Pd2AgSb (Fm-3m)

The starting structure is a calculated one from the Alexandria database (agm001095541).

We optimised the atoms and lattice with plane-wave r2SCAN in our DFT code, keeping the symmetry. For comparison we relaxed it with the hybrid HSE06 (our DFT code) and PBEsol (our DFT code).

Computing times, on virtual CPUs of a shared AMD EPYC server
Method | k-points | One run
r2SCAN (our DFT code) | 11×11×11 | 29 s on 1 CPU
r2SCAN (VASP) | 11×11×11 | not given
PBEsol (our DFT code) | 11×11×11 | 20 s on 1 CPU
r2SCAN+rVV10 (VASP) | 11×11×11 | not given
HSE06 (our DFT code) | 9×9×9 | 36 s on 6 CPUs
HISS (our DFT code) | 9×9×9 | 32 s on 6 CPUs
One run is the wall time to compute the 4-atom cell from scratch, at fixed geometry with those k-points, plus any analysis of its bands, orbitals and charges, which differs between methods.

The plasma energy is the unscreened one, from the bands' slopes on the Fermi surface, which was sampled on a fine grid of its own, and not on the k-mesh. It is not the plasmon's energy, which is shifted by transitions between bands. Among metals that have been measured, Drude fits to optical data mostly come within 10% of such values for simple and noble metals. They are up to about 40% lower for transition metals and their compounds, and lower still for strongly correlated ones. The product ρλ of resistivity and mean free path follows from the Fermi surface alone, which was sampled on a fine grid of its own, and not on the k-mesh. It assumes one mean free path λ for all electrons, and gives neither ρ nor λ by itself. The smaller it is, the less resistivity a thin film's or wire's surfaces add. As a guide to real films it is rough: among metals that have been measured, fits to resistivity against thickness match it for some, and are larger for most, at times tenfold. HSE06 tends to make a metal's bands too wide and its moments too large, so a GGA is often nearer to measurement.

The crystal is cubic (Fm-3m). Its primitive cell in extended XYZ format, in Å:
4
Lattice="0 3.2478 3.2478 3.2478 0 3.2478 3.2478 3.2478 0" pbc="T T T"
Pd 1.624 1.624 1.624
Pd 4.872 4.872 4.872
Ag 0 0 0
Sb 3.248 3.248 3.248

Property | r2SCAN | HSE06 | PBEsol
Formation energy (eV/atom) | −0.295 | −0.455 | −0.308
Volume per atom (Å³) | 17.13 | 17.00 | 16.69
Drude plasma energy (mean over directions), in eV | 6.32 | n/a | 6.19
Resistivity times mean free path, ρλ (mean over directions), in 10⁻¹⁶ Ω m² | 10.2 | n/a | 10.9

It has no band gap in r2SCAN. It has none in HSE06 or HISS either.

At 0 K, GAM in the program VASP finds no imaginary vibration at the zone centre.